Orthorhombic TiMoGe2 from first principles

TiMoGe2 was modelled from TiMoAl2 (Imm2) by replacing Al by Ge.

How was it computed?
The geometry is from r2SCAN (our DFT code, 500 eV cutoff) under symmetry constraints. Values from the hybrid HSE06 (our DFT code) follow a separate relaxation.

Computing times, on virtual CPUs of a shared Intel Xeon server
Method | k-points | One run
r2SCAN (our DFT code) | 11×11×11 | 2.3 min on 1 CPU
r2SCAN (VASP) | 11×11×11 | not given
r2SCAN+D3(BJ)-ATM (our DFT code) | 11×11×11 | 78 s on 1 CPU
HSE06 (our DFT code) | 9×9×9 | 95 s on 4 CPUs
PBEsol+DMFT (w2dynamics) | 12×12×12 | not given
One run is the wall time to compute the 4-atom cell from scratch, at fixed geometry with those k-points, plus any analysis of its bands, orbitals and charges, which differs between methods. DMFT's k-points and times are for primitive cells, which can have fewer atoms, and one run covers its bands and all the iterations of its loop.

The plasma energy is the unscreened one, from the bands' slopes on the Fermi surface, which was sampled on a fine grid of its own, and not on the k-mesh. It is not the plasmon's energy, which is shifted by transitions between bands. Among metals that have been measured, Drude fits to optical data mostly come within 10% of such values for simple and noble metals. They are up to about 40% lower for transition metals and their compounds, and lower still for strongly correlated ones. The mean over directions is a root mean square. The product ρλ of resistivity and mean free path follows from the Fermi surface alone, which was sampled on a fine grid of its own, and not on the k-mesh. It assumes one mean free path λ for all electrons, and gives neither ρ nor λ by itself. The smaller it is, the less resistivity a thin film's or wire's surfaces add. As a guide to real films it is rough: among metals that have been measured, fits to resistivity against thickness match it for some, and are larger for most, at times tenfold. The mean over directions is a harmonic one. HSE06 tends to make a metal's bands too wide and its moments too large, so a GGA is often nearer to measurement.

Where are the atoms?
The crystal is orthorhombic (Imm2). Its primitive cell in POSCAR format:
TiMoGe2
1.0
-3.4696 0 0
0 4.1395 0
1.7348 -2.0697 -4.2655
Ge Ti Mo
2 1 1
Direct
0.4915 0.4915 0.9831
0.248 0.748 0.4959
0.9945 0.9945 0.989
0.7408 0.2408 0.4816

What does the calculation predict?
Property | r2SCAN | HSE06
Formation energy (eV/atom) | −0.137 | −0.155
Volume per atom (Å³) | 15.32 | 15.12
Drude plasma energy (mean over directions), in eV | 4.85 | n/a
Resistivity times mean free path, ρλ (mean over directions), in 10⁻¹⁶ Ω m² | 10.9 | n/a

It has no band gap in r2SCAN, and the states at the Fermi level are mainly Mo d and Ti d. It has none in HSE06 either. The machine-learned potential MACE-MPA-0 has no result, as it relaxes the crystal to another structure. Dynamical mean-field theory (PBEsol+DMFT in w2dynamics; U = 3.2 eV and J = 0.53 eV on Mo d; U = 3.7 eV and J = 0.57 eV on Ti d) describes the paramagnet at 600 K. Such results depend on U and J. The paramagnet is a Fermi liquid. It has a mass enhancement of 1.1 and no large unscreened d moment.

What is known of its stability?
At 0 K, PBEsol in our DFT code finds an imaginary vibration in a supercell of 256 atoms, which may only come from too few k-points.